Relaxed structures: Al

The outermost plane of Al on both faces of a (0001) film of Al was replaced by Ti, Ag or In. The film has 6 atoms in its cell. They relaxed, at the in-plane lattice that an earlier step gave it.

A (0001) film of Al, about 14 Å thick, relaxed in PBEsol (VASP):
6
Lattice="2.8298 0 0 -1.4149 2.4507 0 0 0 24.6456" pbc="T T F"
Al 0 0 6.454
Al 0 1.634 8.8
Al 1.415 0.817 11.147
Al 0 1.634 13.499
Al 1.415 0.817 15.845
Al 0 0 18.192

A (0001) film of Al, about 14 Å thick, relaxed in LDA (GPAW):
6
Lattice="2.8298 0 0 -1.4149 2.4507 0 0 0 24.6456" pbc="T T F"
Al 0 0 6.513
Al 0 1.634 8.837
Al 1.415 0.817 11.16
Al 0 1.634 13.486
Al 1.415 0.817 15.809
Al 0 0 18.133

A (0001) film of Al, about 14 Å thick, relaxed in r2SCAN (our DFT code):
6
Lattice="2.8298 0 0 -1.4149 2.4507 0 0 0 24.6456" pbc="T T F"
Al 0 0 6.493
Al 0 1.634 8.827
Al 1.415 0.817 11.155
Al 0 1.634 13.49
Al 1.415 0.817 15.819
Al 0 0 18.153

A (0001) film of Al, about 14 Å thick, relaxed in rMS-RPBEl (VASP):
6
Lattice="2.8298 0 0 -1.4149 2.4507 0 0 0 24.6456" pbc="T T F"
Al 0 0 6.394
Al 0 1.634 8.767
Al 1.415 0.817 11.132
Al 0 1.634 13.514
Al 1.415 0.817 15.879
Al 0 0 18.252

A (0001) film of Al, about 14 Å thick, with Ti for the outermost Al, spin-polarized, relaxed in PBEsol (VASP):
6
Lattice="2.8298 0 0 -1.4149 2.4507 0 0 0 24.7323" pbc="T T F"
Ti 0 0 6.475
Al 0 1.634 8.742
Al 1.415 0.817 11.149
Al 0 1.634 13.583
Al 1.415 0.817 15.99
Ti 0 0 18.258

A (0001) film of Al, about 14 Å thick, with Ti for the outermost Al, spin-polarized, relaxed in LDA (GPAW):
6
Lattice="2.8298 0 0 -1.4149 2.4507 0 0 0 24.7323" pbc="T T F"
Ti 0 0 6.575
Al 0 1.634 8.803
Al 1.415 0.817 11.173
Al 0 1.634 13.56
Al 1.415 0.817 15.93
Ti 0 0 18.157

A (0001) film of Al, about 14 Å thick, with Ti for the outermost Al, spin-polarized, relaxed in r2SCAN (our DFT code) (doubtful):
6
Lattice="2.8298 0 0 -1.4149 2.4507 0 0 0 24.7323" pbc="T T F"
Ti 0 0 6.627
Al 0 1.634 8.876
Al 1.415 0.817 11.213
Al 0 1.634 13.52
Al 1.415 0.817 15.856
Ti 0 0 18.105

A (0001) film of Al, about 14 Å thick, with Ti for the outermost Al, spin-polarized, relaxed in rMS-RPBEl (VASP) (doubtful):
6
Lattice="2.8298 0 0 -1.4149 2.4507 0 0 0 24.7323" pbc="T T F"
Ti 0 0 6.435
Al 0 1.634 8.727
Al 1.415 0.817 11.147
Al 0 1.634 13.585
Al 1.415 0.817 16.005
Ti 0 0 18.297

A (0001) film of Al, about 14 Å thick, with Ag for the outermost Al, relaxed in PBEsol (VASP):
6
Lattice="2.8298 0 0 -1.4149 2.4507 0 0 0 24.7323" pbc="T T F"
Ag 0 0 6.596
Al 0 1.634 8.825
Al 1.415 0.817 11.172
Al 0 1.634 13.56
Al 1.415 0.817 15.908
Ag 0 0 18.137

A (0001) film of Al, about 14 Å thick, with Ag for the outermost Al, relaxed in LDA (GPAW):
6
Lattice="2.8298 0 0 -1.4149 2.4507 0 0 0 24.7323" pbc="T T F"
Ag 0 0 6.715
Al 0 1.634 8.879
Al 1.415 0.817 11.188
Al 0 1.634 13.544
Al 1.415 0.817 15.853
Ag 0 0 18.017

A (0001) film of Al, about 14 Å thick, with Ag for the outermost Al, relaxed in r2SCAN (our DFT code):
6
Lattice="2.8298 0 0 -1.4149 2.4507 0 0 0 24.7323" pbc="T T F"
Ag 0 0 6.584
Al 0 1.634 8.854
Al 1.415 0.817 11.185
Al 0 1.634 13.547
Al 1.415 0.817 15.878
Ag 0 0 18.148

A (0001) film of Al, about 14 Å thick, with Ag for the outermost Al, relaxed in rMS-RPBEl (VASP):
6
Lattice="2.8298 0 0 -1.4149 2.4507 0 0 0 24.7323" pbc="T T F"
Ag 0 0 6.53
Al 0 1.634 8.78
Al 1.415 0.817 11.158
Al 0 1.634 13.574
Al 1.415 0.817 15.952
Ag 0 0 18.202

A (0001) film of Al, about 14 Å thick, with In for the outermost Al, relaxed in PBEsol (VASP):
6
Lattice="2.8298 0 0 -1.4149 2.4507 0 0 0 24.7323" pbc="T T F"
In 0 0 6.074
Al 0 1.634 8.819
Al 1.415 0.817 11.175
Al 0 1.634 13.557
Al 1.415 0.817 15.913
In 0 0 18.658

A (0001) film of Al, about 14 Å thick, with In for the outermost Al, relaxed in LDA (GPAW):
6
Lattice="2.8298 0 0 -1.4149 2.4507 0 0 0 24.7323" pbc="T T F"
In 0 0 6.222
Al 0 1.634 8.893
Al 1.415 0.817 11.198
Al 0 1.634 13.534
Al 1.415 0.817 15.839
In 0 0 18.51

A (0001) film of Al, about 14 Å thick, with In for the outermost Al, relaxed in r2SCAN (our DFT code):
6
Lattice="2.8298 0 0 -1.4149 2.4507 0 0 0 24.7323" pbc="T T F"
In 0 0 6.113
Al 0 1.634 8.866
Al 1.415 0.817 11.187
Al 0 1.634 13.545
Al 1.415 0.817 15.866
In 0 0 18.62
